Crystal record: Co8B3C (C2/m)

This crystal was derived from Co2C (Pnnm) by replacing 75% of the C by B in an ordered pattern.

Structure relaxed by r2SCAN in a DFT program. Relaxed separately: PBEsol.

Computing times, on virtual CPUs of a shared AMD EPYC server
Method | k-points | One run
r2SCAN | 8×8×8 | 2.3 min on 1 CPU
PBEsol | 8×8×8 | 1.7 min on 1 CPU
One run is the wall time to compute the 12-atom cell from scratch, at fixed geometry with those k-points, plus any analysis of its bands, orbitals and charges, which differs between methods.

A machine-learned potential finds that this structure, once disturbed, distorts and gains at least 72 meV per atom. The properties listed below are for a state with no moment on Co. The formation energy's elemental references include diamond-cubic C. The density of states is a broadened average over interpolated bands, and can be 20% or more from the value at the Fermi level itself. A review of the runs doubts the formation energy, as the cell's symmetry or starting geometry may have kept it from a lower structure.

The crystal is monoclinic (C2/m). Its primitive cell in extended XYZ format, in Å:
12
Lattice="0.1021 3.855 3.0322 -0.1021 -3.855 3.0322 4.6641 0.1016 3.0322" pbc="T T T"
B 0 0 0.028
B 0 0 3.005
B 2.281 -1.877 4.548
C 2.383 1.978 4.548
Co 1.093 -2.19 2.947
Co 1.195 1.665 3.117
Co 3.571 2.292 5.98
Co 3.469 -1.563 6.149
Co 3.509 0.422 7.58
Co 3.392 0.312 4.548
Co 1.155 -0.321 4.548
Co 1.272 -0.21 1.516

At 0 K, r2SCAN finds a vibration that is very soft or unstable. In r2SCAN it is unstable against its elements.

Method | Formation energy (eV/atom) | Volume per atom (Å³) | Density of states within 0.4 eV of E_F (states/eV per atom)
r2SCAN | 0.143 | 9.08 | 0.95
PBEsol | −0.049 | 9.02 | 1.11

It has no band gap in r2SCAN, and the states at the Fermi level are mainly Co d. The hybrid HSE06 in a DFT program has no result, as its relaxation didn't settle in 14 steps. The machine-learned potential MACE-MPA-0 has no result, as it relaxes the crystal to another structure.